Relaxed structures: LaH3

In LaH3, every H atom was replaced by Mg or Cl. Each began in the structure of LaH3, and the atoms and the lattice relaxed within its symmetry.

LaH3 (Fm-3m), relaxed in r2SCAN (our DFT code):
{"group": "Fm-3m", "cell": {"a": 5.572}, "sites": [["H", "4b", 0, 0, 0.5], ["H", "8c", 0.25, 0.25, 0.25], ["La", "4a", 0, 0, 0]]}

LaH3 (Fm-3m), relaxed in SCAN (VASP):
{"group": "Fm-3m", "cell": {"a": 5.558}, "sites": [["H", "4b", 0, 0, 0.5], ["H", "8c", 0.25, 0.25, 0.25], ["La", "4a", 0, 0, 0]]}

LaH3 (Fm-3m), relaxed in LDA (CP2K):
{"group": "Fm-3m", "cell": {"a": 5.457}, "sites": [["H", "4b", 0, 0, 0.5], ["H", "8c", 0.25, 0.25, 0.25], ["La", "4a", 0, 0, 0]]}

LaMg3 (Fm-3m), relaxed in SCAN (VASP):
{"group": "Fm-3m", "cell": {"a": 7.475}, "sites": [["La", "4a", 0, 0, 0], ["Mg", "4b", 0, 0, 0.5], ["Mg", "8c", 0.25, 0.25, 0.25]]}

LaCl3 (Fm-3m), unstable to distortion according to a learned potential, relaxed in PBE (GPAW):
{"group": "Fm-3m", "cell": {"a": 7.134}, "sites": [["Cl", "4b", 0, 0, 0.5], ["Cl", "8c", 0.25, 0.25, 0.25], ["La", "4a", 0, 0, 0]]}

LaCl3 (Fm-3m), unstable to distortion according to a learned potential, relaxed in LDA (CP2K):
{"group": "Fm-3m", "cell": {"a": 6.947}, "sites": [["Cl", "4b", 0, 0, 0.5], ["Cl", "8c", 0.25, 0.25, 0.25], ["La", "4a", 0, 0, 0]]}
